Computed properties of SnTiNb2S8 (C2)

The starting structure is that of SnS2 (P-3m1), with 1/2 of the Sn replaced by Nb and 1/4 of the Sn replaced by Ti in one ordered arrangement.

Our DFT code relaxed the cell in r2SCAN+D3(BJ), with our DFT code's soft PAW datasets, plane waves to 500 eV, Gaussian smearing of 0.1 eV. A copy was also relaxed with the hybrid HSE06+D3(BJ) (our DFT code), rVV10 (our DFT code) and BEEF-vdW (VASP).

Computing times, on virtual CPUs of a shared AMD EPYC server
Method | k-points | One run
r2SCAN+D3(BJ) (our DFT code) | 5×5×5 | 1.9 min on 1 CPU
rVV10 (our DFT code) | 5×5×5 | 72 s on 1 CPU
BEEF-vdW (VASP) | 5×5×5 | not given
r2SCAN+SOC (our DFT code) | 5×5×5 | 3.8 min on 2 CPUs
HSE06+D3(BJ) (our DFT code) | 5×5×5 | 3.8 min on 6 CPUs
One run is the wall time to compute the 12-atom cell from scratch, at fixed geometry with those k-points, plus any analysis of its bands, orbitals and charges, which differs between methods.

The formation energy's elemental references include the S8 molecule. HSE06+D3(BJ) (our DFT code): In tests on layered crystals, this functional made a layer's own lattice about 1% too small, and put the layers about 3% too close. HSE06+D3(BJ) tends to make a metal's bands too wide and its moments too large, so a GGA is often nearer to measurement. BEEF-vdW is a GGA with nonlocal correlation for dispersion forces, fitted with surface chemistry in mind. The density of states is a broadened average over interpolated bands, and can be 20% or more from the value at the Fermi level itself.

Monoclinic, C2 (No. 5), with a = 11.461 Å, b = 7.121 Å, c = 6.084 Å, β = 90.1°
S 4c (0.3738, 0.496, 0.334), 4c (0.1241, 0.243, 0.171), 4c (0.3780, 0.001, 0.351), 4c (0.1261, 0.766, 0.177)
Ti 2b (0, 0.746, 1/2)
Nb 2a (0, 0.000, 0), 2b (0, 0.233, 1/2)
Sn 2a (0, 0.510, 0)

Formation energy (eV/atom): r2SCAN+D3(BJ) gives −1.111, HSE06+D3(BJ) gives −1.073, rVV10 gives −1.013, BEEF-vdW gives −0.924
Volume per atom (Å³): r2SCAN+D3(BJ) gives 20.69, HSE06+D3(BJ) gives 19.30, rVV10 gives 21.44, BEEF-vdW gives 22.89
Density of states within 0.4 eV of E_F (states/eV per atom): r2SCAN+D3(BJ) gives 0.43, HSE06+D3(BJ) gives 0.31, rVV10 gives 0.43, BEEF-vdW gives 0.44

It has no band gap in r2SCAN+D3(BJ). It has none in HSE06+D3(BJ) either.